Trigonal In4Al3P2As5 from first principles

The starting structure is that of InAs (F-43m), with 2/7 of the As replaced by P and 3/7 of the In replaced by Al in one ordered arrangement.

How was it computed?
Structure relaxed by r2SCAN in the program VASP. Also run on that structure: the hybrid HSE06 (VASP). Relaxed separately: PBEsol (VASP).

Computing times, on virtual CPUs of a shared AMD EPYC server
Method | k-points | One run
r2SCAN (VASP) | 8×8×8 | 3.9 min on 16 CPUs
PBEsol (VASP) | 8×8×8 | 2.6 min on 16 CPUs
MS1 (VASP) | 8×8×8 | 5.9 min on 8 CPUs
HSE06 (VASP) | 4×4×4 | 27 min on 16 CPUs
One run is the wall time to compute the 14-atom cell from scratch, at fixed geometry with those k-points, plus any analysis of its bands, orbitals and charges, which differs between methods. Semilocal runs correct the energies, forces and stresses of HSE06 (VASP) for a coarse k-mesh, and a single run's time leaves them out.

The formation energy's elemental references include orthorhombic P. The HSE06 k-mesh is coarse, which can put its gap about 0.1 eV off.

Where are the atoms?
The crystal is trigonal (R3m). Its primitive cell in POSCAR format:
In4Al3P2As5
1.0
2.0709 3.5869 0
-2.0709 3.5869 0
0 -2.3913 23.7552
Al P As In
3 2 5 4
Direct
0.3197 0.3197 0.959
0.6101 0.6101 0.8304
0.7489 0.7489 0.2467
0.2863 0.2863 0.859
0.1422 0.1422 0.4268
0.997 0.997 0.991
0.5758 0.5758 0.7275
0.8585 0.8585 0.5756
0.4261 0.4261 0.2783
0.7146 0.7146 0.1438
0.8953 0.8953 0.686
0.178 0.178 0.534
0.4633 0.4633 0.3898
0.034 0.034 0.1021

What is known of its stability?
At 0 K, the machine-learned potential PET-MAD-S 1.6 finds no imaginary vibration in a supercell of 56 atoms.

What does the calculation predict?
Property | r2SCAN | HSE06 | PBEsol
Band gap (eV) | 0.95 | 1.25 | 0.42
Formation energy (eV/atom) | −0.471 | n/a | −0.287
Volume per atom (Å³) | 25.21 | n/a | 25.06
Harmonic-mean electron mass (m_e) | 0.083 | n/a | 0.048
Harmonic-mean hole mass (m_e) | 0.21 | n/a | 0.13

In r2SCAN the gap is direct; the valence edge is mainly As p.